Computed properties of Mg3PtZn3Ge2 (P-62m)

Mg3PtZn3Ge2 was built from Mg3PtGa3Ge2 (P-62m) by replacing Ga by Zn.

We optimised the atoms and lattice with plane-wave r2SCAN in our DFT code, keeping the symmetry. For comparison we relaxed it with the hybrid HSE06 (our DFT code).

Computing times, on virtual CPUs of a shared AMD EPYC server
Method | k-points | One run
r2SCAN (our DFT code) | 5×5×8 | 44 s on 1 CPU
r2SCAN-L (VASP) | 5×5×8 | not given
r2SCAN+rVV10 (our DFT code) | 5×5×8 | 28 s on 1 CPU
HISS (our DFT code) | 5×5×8 | 57 s on 6 CPUs
HSE06 (our DFT code) | 5×5×8 | 58 s on 6 CPUs
One run is the wall time to compute the 9-atom cell from scratch, at fixed geometry with those k-points, plus any analysis of its bands, orbitals and charges, which differs between methods.

The resistivity is only the part that phonons cause in a perfect, ordered crystal, by the Boltzmann equation with harmonic phonons and no thermal expansion. In tests, half of 74 compounds measured 1.1 to 2 times r2SCAN's value, or 1.2 to 2.1 times PBEsol's, in part from their defects. A quarter measured more, carbides often several times as much, and a few about a third less than was computed. Spin-orbit coupling is left out, and can matter with Pt: in tests with Ta, W, Re, Ir and Pt, leaving it out put the resistivity 4 to 36% low. The mean over directions is the inverse of the mean conductivity, and is near a polycrystal's value. HSE06 tends to make a metal's bands too wide and its moments too large, so a GGA is often nearer to measurement.

The crystal is hexagonal (P-62m). Its primitive cell in POSCAR format:
Mg3PtZn3Ge2
1.0
6.5802 0 0
-3.2901 5.6986 0
0 0 4.1216
Mg Zn Ge Pt
3 3 2 1
Direct
0 0.5886 0
0.5886 0 0
0.4114 0.4114 0
0 0.2435 0.5
0.2435 0 0.5
0.7565 0.7565 0.5
0.6667 0.3333 0.5
0.3333 0.6667 0.5
0 0 0

Property | Method and value
Formation energy (eV/atom) | r2SCAN gives −0.332, HSE06 gives −0.339
Volume per atom (Å³) | r2SCAN gives 17.17, HSE06 gives 17.53
Resistivity from phonons at 300 K (mean over directions), in μΩ cm | r2SCAN gives 14.1
Bulk modulus (GPa) | HSE06 gives 77

It has no band gap in r2SCAN. It has none in HISS or HSE06 either.

At 0 K, r2SCAN finds no imaginary vibration in a supercell of 108 atoms, though the machine-learned potential PET-OMAD-S finds it unstable, with imaginary vibration in a supercell of 72 atoms (down to 40i cm⁻¹).